Ru2Pt2CuAl5 (P2/m)

Ru2Pt2CuAl5 was modelled from Ru2Ni2CuAl5 (P2/m; itself made from RuAl by substitution) by replacing Ni by Pt.

The geometry is from PBEsol (GPAW, 650 eV cutoff) under symmetry constraints. Values from the machine-learned potential MACE-MPA-0, r2SCAN (VASP) and PBE (VASP) follow a separate relaxation.

Computing times, on virtual CPUs of a shared server
Method | k-points | One run
PBEsol (GPAW) | 6×11×5 | 1.9 min on 8 CPUs
PBE (VASP) | 6×11×5 | not given
r2SCAN (VASP) | 6×11×5 | not given
MACE-MPA-0 | n/a | under 1 s on 1 CPU
One run is the wall time to compute the 10-atom cell from scratch, at fixed geometry with those k-points, plus any analysis of its bands, orbitals and charges, which differs between methods.

The density of states is a broadened average over interpolated bands, and can be 20% or more from the value at the Fermi level itself.

data_Ru2Pt2CuAl5
_symmetry_space_group_name_H-M 'P2/m'
_symmetry_Int_Tables_number 10
_cell_length_a 6.54
_cell_length_b 3.096
_cell_length_c 6.694
_cell_angle_alpha 90
_cell_angle_beta 92.28
_cell_angle_gamma 90
loop_
_atom_site_label
_atom_site_fract_x
_atom_site_fract_y
_atom_site_fract_z
Al1 0.1055 0 0.7905
Al2 0.3079 0 0.4041
Al3 0.5 0 0
Pt1 0.1957 0.5 0.0998
Cu1 0 0.5 0.5
Ru1 0.6033 0.5 0.2987

Formation energy (eV/atom): PBEsol gives −0.747, MACE-MPA-0 gives −0.777, r2SCAN gives −0.839, PBE gives −0.756
Volume per atom (Å³): PBEsol gives 13.54, MACE-MPA-0 gives 13.81, r2SCAN gives 13.54, PBE gives 13.88
Bulk modulus (GPa): MACE-MPA-0 gives 188
Density of states at E_F (states/eV per atom): PBEsol gives 0.26, r2SCAN gives 0.25, PBE gives 0.27

It has no band gap in PBEsol, and the states at the Fermi level are mainly Ru d and Pt d.

At 0 K, MACE-MPA-0 finds no imaginary vibration in a supercell of 20 atoms.